Relaxed structures from a DFT study of N on O's site in Ga2O3 (C2/m)

They can include metastable forms and reference structures, such as a clean host or a free molecule. Learned potentials proposed many of the starting structures, and made any amorphous part.

A periodic cell (Ga32NO47, charge +1), relaxed in DD-RSH-CAM:
80
Lattice="7.5168 1.5199 -5.6385 -6.1282 7.5993 -0.0024 4.7396 7.5993 5.6432" pbc="T T T"
O 3.448 6.088 -5.264
Ga 5.363 3.052 -4.588
Ga 5.323 6.091 -4.581
O 7.252 3.045 -4.293
O 1.12 7.598 -4.285
Ga 8.205 4.572 -3.987
Ga 2.084 6.079 -3.992
Ga 2.085 9.122 -3.979
O 5.029 1.517 -3.445
O 5.016 4.57 -3.437
O 5.037 7.623 -3.378
O 2.46 2.999 -2.258
O 2.485 6.063 -2.209
O 8.59 7.623 -2.182
O 2.472 9.116 -2.194
O 2.495 12.168 -2.21
Ga 5.425 4.566 -1.655
Ga -0.7 6.064 -1.65
Ga -0.707 9.116 -1.66
Ga 5.417 7.587 -1.586
Ga 5.421 10.658 -1.584
O 0.288 4.552 -1.364
O 0.259 10.641 -1.364
O 6.427 12.168 -1.354
O 6.408 6.073 -1.336
O 0.253 7.591 -1.34
Ga 2.148 7.58 -1.064
Ga 2.151 10.654 -1.064
Ga 2.195 1.516 -1.032
Ga 2.184 4.552 -1.047
Ga 8.333 6.074 -1.041
Ga 8.382 9.122 -0.994
N 6.347 9.119 -0.773
O 4.057 4.559 -0.385
O -2.058 6.093 -0.364
O 4.006 7.587 -0.368
O -2.058 9.118 -0.362
O 10.241 9.114 -0.376
O 4.012 10.645 -0.369
O 4.097 13.658 -0.378
O 2.045 3.032 0.361
O 2.02 6.081 0.385
O 8.252 7.546 0.393
O -4.082 7.6 0.362
O 1.967 9.119 0.374
O 8.257 10.685 0.388
O 2.033 12.155 0.381
O 6.029 9.116 0.702
Ga 3.907 6.076 1.031
Ga 3.786 9.116 0.967
Ga 3.926 12.153 1.032
Ga -2.211 7.598 1.054
Ga -2.212 10.637 1.056
Ga 3.972 15.181 1.055
O 5.834 6.08 1.339
O 5.856 12.151 1.326
O -0.293 4.565 1.36
O -0.323 7.593 1.429
O -0.316 10.648 1.365
Ga 6.893 7.527 1.605
Ga 6.901 10.699 1.605
Ga 0.675 6.08 1.667
Ga 0.632 9.122 1.673
Ga 0.675 12.152 1.652
O 3.607 4.57 2.202
O 3.715 7.641 2.176
O 3.727 10.588 2.173
O 3.641 13.655 2.208
O -2.477 9.101 2.259
O 1.076 9.103 3.449
O 1.131 12.165 3.427
O 1.075 15.228 3.383
Ga 4.074 7.599 3.977
Ga 4.067 10.63 3.98
Ga -2.072 12.159 3.976
O 5.047 9.115 4.252
O -1.091 13.675 4.266
Ga 0.832 10.651 4.597
Ga 0.806 13.677 4.595
O 2.715 10.649 5.252

A periodic cell (Ga32NO47, net moment 1 μB), relaxed in DD-RSH-CAM:
80
Lattice="7.5168 1.5199 -5.6385 -6.1282 7.5993 -0.0024 4.7396 7.5993 5.6432" pbc="T T T"
O 3.429 6.077 -5.278
Ga 5.328 3.038 -4.598
Ga 5.322 6.072 -4.608
O 7.237 3.037 -4.282
O 1.106 7.592 -4.272
Ga 8.208 4.558 -3.981
Ga 2.082 6.071 -3.988
Ga 2.078 9.114 -3.982
O 4.981 7.585 -3.453
O 5.016 1.51 -3.441
O 5.007 4.554 -3.443
O 2.494 3.026 -2.212
O 2.489 6.07 -2.202
O 8.677 7.579 -2.198
O 2.491 9.112 -2.199
O 2.502 12.151 -2.203
Ga 5.429 4.544 -1.663
Ga -0.698 6.069 -1.659
Ga 5.404 7.558 -1.669
Ga -0.699 9.109 -1.662
Ga 5.404 10.672 -1.671
O 0.276 4.55 -1.368
O 6.407 6.055 -1.37
N 6.427 9.115 -1.355
O 0.275 10.627 -1.368
O 6.408 12.176 -1.38
O 0.267 7.59 -1.336
Ga 2.184 1.514 -1.042
Ga 2.182 4.55 -1.045
Ga 8.317 6.07 -1.035
Ga 2.18 7.59 -1.043
Ga 8.365 9.114 -1.036
Ga 2.18 10.636 -1.04
O 4.073 4.548 -0.38
O -2.051 6.081 -0.373
O 4.058 7.579 -0.373
O -2.052 9.111 -0.375
O 10.225 9.114 -0.366
O 4.06 10.644 -0.374
O 4.085 13.666 -0.369
O 2.035 3.036 0.359
O 2.031 6.075 0.371
O -4.094 7.596 0.361
O 8.192 7.57 0.383
O 2.034 9.11 0.373
O 8.193 10.653 0.379
O 2.038 12.152 0.375
Ga 3.928 6.073 1.03
Ga -2.207 7.594 1.036
Ga 3.927 9.115 1.027
Ga -2.199 10.637 1.029
Ga 3.935 12.153 1.035
Ga 3.94 15.185 1.043
O 5.867 9.111 1.26
O -0.287 4.559 1.369
O 5.839 6.073 1.361
O -0.303 7.595 1.447
O -0.289 10.631 1.365
O 5.848 12.15 1.358
Ga 6.824 7.588 1.648
Ga 6.826 10.634 1.648
Ga 0.697 6.07 1.67
Ga 0.696 9.119 1.669
Ga 0.685 12.153 1.659
O 3.614 4.558 2.19
O 3.632 7.599 2.189
O -2.538 9.125 2.183
O 3.635 10.629 2.191
O 3.627 13.668 2.204
O 1.16 9.132 3.439
O 1.123 12.16 3.437
O 1.105 15.198 3.429
Ga 4.047 7.598 3.972
Ga 4.037 10.633 3.976
Ga -2.093 12.165 3.97
O 5.02 9.117 4.253
O -1.112 13.678 4.268
Ga 0.801 10.64 4.6
Ga 0.796 13.676 4.596
O 2.699 10.642 5.272

A periodic cell (Ga32NO47, charge -1), relaxed in DD-RSH-CAM:
80
Lattice="7.5168 1.5199 -5.6385 -6.1282 7.5993 -0.0024 4.7396 7.5993 5.6432" pbc="T T T"
O 3.425 6.087 -5.276
Ga 5.319 3.041 -4.602
Ga 5.32 6.084 -4.598
O 7.231 3.04 -4.269
O 1.106 7.599 -4.283
Ga 8.206 4.563 -3.978
Ga 2.078 6.076 -3.987
Ga 2.079 9.119 -3.982
O 4.978 7.581 -3.451
O 5.016 1.517 -3.436
O 5.016 4.561 -3.439
O 2.498 3.036 -2.203
O 2.486 6.069 -2.204
O 8.724 7.562 -2.209
O 2.493 9.116 -2.201
O 2.499 12.155 -2.202
Ga 5.438 4.562 -1.659
Ga -0.695 6.074 -1.656
Ga 5.478 7.632 -1.651
Ga -0.692 9.116 -1.655
Ga 5.479 10.611 -1.654
O 0.275 4.55 -1.368
O 6.418 6.063 -1.37
O 0.285 7.594 -1.38
O 0.281 10.636 -1.365
O 6.42 12.183 -1.383
N 6.455 9.122 -1.339
Ga 8.288 9.121 -1.067
Ga 2.183 1.515 -1.048
Ga 2.184 4.552 -1.041
Ga 8.318 6.08 -1.035
Ga 2.195 7.593 -1.038
Ga 2.197 10.639 -1.038
O 4.079 4.549 -0.38
O -2.049 6.083 -0.377
O 4.061 7.574 -0.368
O -2.052 9.12 -0.381
O 10.194 9.118 -0.366
O 4.064 10.657 -0.369
O 4.091 13.665 -0.368
O 2.03 3.041 0.362
O 2.029 6.066 0.367
O 8.197 7.549 0.404
O -4.09 7.602 0.367
O 2.041 9.117 0.369
O 8.198 10.688 0.4
O 2.036 12.158 0.376
Ga 3.925 6.083 1.024
Ga 3.942 9.118 1.014
Ga -2.198 10.635 1.035
Ga 3.937 12.15 1.026
Ga 3.931 15.192 1.041
Ga -2.196 7.6 1.072
O -0.269 7.602 1.339
O -0.285 4.564 1.369
O 5.836 6.077 1.366
O 5.83 9.115 1.442
O -0.283 10.637 1.366
O 5.847 12.154 1.362
Ga 6.82 7.594 1.648
Ga 6.823 10.633 1.647
Ga 0.695 6.079 1.679
Ga 0.702 9.122 1.676
Ga 0.687 12.159 1.661
O 3.621 4.562 2.185
O 3.609 7.6 2.19
O -2.539 9.14 2.183
O 3.621 10.638 2.194
O 3.639 13.666 2.203
O 1.209 9.162 3.428
O 1.123 12.173 3.439
O 1.115 15.195 3.437
Ga 4.017 7.598 3.973
Ga 4.034 10.633 3.972
Ga -2.093 12.158 3.967
O 5.003 9.111 4.288
O -1.12 13.685 4.264
Ga 0.802 10.643 4.601
Ga 0.796 13.685 4.601
O 2.702 10.657 5.276
